Relaxed structures: KNaO

In KNaO, every K atom was replaced by Li or Cs. Each began in the structure of KNaO, and the atoms and the lattice relaxed within its symmetry.

KNaO (P4/nmm), relaxed in HSE06 (VASP):
{"group": "P4/nmm", "origin": 2, "cell": {"a": 3.989, "c": 6.22}, "sites": [["K", "2c", 0.25, 0.25, 0.6353], ["Na", "2a", 0.25, 0.75, 0], ["O", "2c", 0.25, 0.25, 0.2067]]}

KNaO (P4/nmm), relaxed in PBEsol (VASP):
{"group": "P4/nmm", "origin": 2, "cell": {"a": 3.977, "c": 6.195}, "sites": [["K", "2c", 0.25, 0.25, 0.6329], ["Na", "2a", 0.25, 0.75, 0], ["O", "2c", 0.25, 0.25, 0.2088]]}

KNaO (P4/nmm), relaxed in r2SCAN (VASP):
{"group": "P4/nmm", "origin": 2, "cell": {"a": 3.957, "c": 6.189}, "sites": [["K", "2c", 0.25, 0.25, 0.6358], ["Na", "2a", 0.25, 0.75, 0], ["O", "2c", 0.25, 0.25, 0.2059]]}

KNaO (P4/nmm), relaxed in TPSS (VASP):
{"group": "P4/nmm", "origin": 2, "cell": {"a": 4.032, "c": 6.254}, "sites": [["K", "2c", 0.25, 0.25, 0.6338], ["Na", "2a", 0.25, 0.75, 0], ["O", "2c", 0.25, 0.25, 0.2071]]}

KNaO (P4/nmm), relaxed in TM (VASP):
{"group": "P4/nmm", "origin": 2, "cell": {"a": 3.96, "c": 6.209}, "sites": [["K", "2c", 0.25, 0.25, 0.6354], ["Na", "2a", 0.25, 0.75, 0], ["O", "2c", 0.25, 0.25, 0.2075]]}

KNaO (P4/nmm), relaxed in LDA (SIESTA):
{"group": "P4/nmm", "origin": 2, "cell": {"a": 3.877, "c": 6.073}, "sites": [["K", "2c", 0.25, 0.25, 0.6341], ["Na", "2a", 0.25, 0.75, 0], ["O", "2c", 0.25, 0.25, 0.2107]]}

LiNaO (P4/nmm), unstable to distortion according to a learned potential, relaxed in HSE06 (VASP):
{"group": "P4/nmm", "origin": 2, "cell": {"a": 3.699, "c": 5.397}, "sites": [["Li", "2c", 0.25, 0.25, 0.5722], ["Na", "2a", 0.25, 0.75, 0], ["O", "2c", 0.25, 0.25, 0.2475]]}

LiNaO (P4/nmm), unstable to distortion according to a learned potential, relaxed in PBEsol (VASP):
{"group": "P4/nmm", "origin": 2, "cell": {"a": 3.7, "c": 5.406}, "sites": [["Li", "2c", 0.25, 0.25, 0.5739], ["Na", "2a", 0.25, 0.75, 0], ["O", "2c", 0.25, 0.25, 0.247]]}

LiNaO (P4/nmm), unstable to distortion according to a learned potential, relaxed in r2SCAN (VASP):
{"group": "P4/nmm", "origin": 2, "cell": {"a": 3.652, "c": 5.396}, "sites": [["Li", "2c", 0.25, 0.25, 0.577], ["Na", "2a", 0.25, 0.75, 0], ["O", "2c", 0.25, 0.25, 0.2489]]}

LiNaO (P4/nmm), unstable to distortion according to a learned potential, relaxed in TPSS (VASP):
{"group": "P4/nmm", "origin": 2, "cell": {"a": 3.736, "c": 5.431}, "sites": [["Li", "2c", 0.25, 0.25, 0.571], ["Na", "2a", 0.25, 0.75, 0], ["O", "2c", 0.25, 0.25, 0.2469]]}

LiNaO (P4/nmm), unstable to distortion according to a learned potential, relaxed in LDA (SIESTA):
{"group": "P4/nmm", "origin": 2, "cell": {"a": 3.591, "c": 5.365}, "sites": [["Li", "2c", 0.25, 0.25, 0.5812], ["Na", "2a", 0.25, 0.75, 0], ["O", "2c", 0.25, 0.25, 0.2503]]}

CsNaO (P4/nmm), relaxed in PBEsol (VASP):
{"group": "P4/nmm", "origin": 2, "cell": {"a": 3.891, "c": 8.361}, "sites": [["Cs", "2c", 0.25, 0.25, 0.6814], ["Na", "2a", 0.25, 0.75, 0], ["O", "2c", 0.25, 0.25, 0.1601]]}

CsNaO (P4/nmm), relaxed in r2SCAN (VASP):
{"group": "P4/nmm", "origin": 2, "cell": {"a": 3.918, "c": 8.387}, "sites": [["Cs", "2c", 0.25, 0.25, 0.6839], ["Na", "2a", 0.25, 0.75, 0], ["O", "2c", 0.25, 0.25, 0.1553]]}

CsNaO (P4/nmm), relaxed in TPSS (VASP):
{"group": "P4/nmm", "origin": 2, "cell": {"a": 3.936, "c": 9.305}, "sites": [["Cs", "2c", 0.25, 0.25, 0.7103], ["Na", "2a", 0.25, 0.75, 0], ["O", "2c", 0.25, 0.25, 0.144]]}

CsNaO (P4/nmm), relaxed in TM (VASP) (doubtful: it relaxed to a cell whose proportions differ from the given one's by over 8%):
{"group": "P4/nmm", "origin": 2, "cell": {"a": 3.939, "c": 7.959}, "sites": [["Cs", "2c", 0.25, 0.25, 0.6718], ["Na", "2a", 0.25, 0.75, 0], ["O", "2c", 0.25, 0.25, 0.1649]]}

CsNaO (P4/nmm), relaxed in LDA (SIESTA) (doubtful: it relaxed to a cell whose proportions differ from the given one's by over 8%):
{"group": "P4/nmm", "origin": 2, "cell": {"a": 3.825, "c": 7.873}, "sites": [["Cs", "2c", 0.25, 0.25, 0.6711], ["Na", "2a", 0.25, 0.75, 0], ["O", "2c", 0.25, 0.25, 0.1675]]}
